Computed properties of La2AgSi (P21/m)

The starting structure is a calculated one from the Alexandria database (agm003628960).

Method
Our DFT code relaxed the cell in r2SCAN, with our DFT code's soft PAW datasets, plane waves to 500 eV, Gaussian smearing of 0.1 eV. That geometry also served for the hybrid HSE06 (our DFT code). A copy was also relaxed with PBEsol (our DFT code) and the machine-learned potential PET-MAD-S 1.6.

Computing times, on virtual CPUs of a shared AMD EPYC server
Method | k-points | One run
r2SCAN (our DFT code) | 6×8×5 | 1.8 min on 1 CPU
r2SCAN (VASP) | 6×8×5 | not given
PBEsol (our DFT code) | 6×8×5 | 72 s on 1 CPU
mBEEF (VASP) | 6×8×5 | not given
r2SCAN+rVV10 (our DFT code) | 6×8×5 | 73 s on 1 CPU
HSE06 (our DFT code) | 6×8×5 | 1.8 min on 8 CPUs
PET-MAD-S 1.6 | n/a | under 1 s on 1 CPU
One run is the wall time to compute the 8-atom cell from scratch, at fixed geometry with those k-points, plus any analysis of its bands, orbitals and charges, which differs between methods.

HSE06 tends to make a metal's bands too wide and its moments too large, so a GGA is often nearer to measurement. The density of states is a broadened average over interpolated bands, and can be 20% or more from the value at the Fermi level itself.

Properties
Formation energy (eV/atom): r2SCAN gives −0.503, PBEsol gives −0.455, PET-MAD-S 1.6 gives −0.535
Volume per atom (Å³): r2SCAN gives 27.80, PBEsol gives 26.27, PET-MAD-S 1.6 gives 27.49
Bulk modulus (GPa): PBEsol gives 54, PET-MAD-S 1.6 gives 58
Density of states at E_F (states/eV per atom): r2SCAN gives 0.99, HSE06 gives 0.83, PBEsol gives 1.04
Shear modulus (GPa): PBEsol gives 19, PET-MAD-S 1.6 gives 19
Debye temperature from elasticity (K): PBEsol gives 194, PET-MAD-S 1.6 gives 192

It has no band gap in r2SCAN, and the states at the Fermi level are mainly La d. It has none in HSE06 either.

Stability
At 0 K, PBEsol finds no imaginary vibration at the zone centre.

Structure
data_La2AgSi
_symmetry_space_group_name_H-M 'P21/m'
_symmetry_Int_Tables_number 11
_cell_length_a 6.29
_cell_length_b 4.484
_cell_length_c 8.48
_cell_angle_alpha 90
_cell_angle_beta 111.55
_cell_angle_gamma 90
loop_
_atom_site_label
_atom_site_fract_x
_atom_site_fract_y
_atom_site_fract_z
Si1 0.8739 0.25 0.2064
Ag1 0.3507 0.25 0.7205
La1 0.2045 0.75 0.433
La2 0.285 0.25 0.0787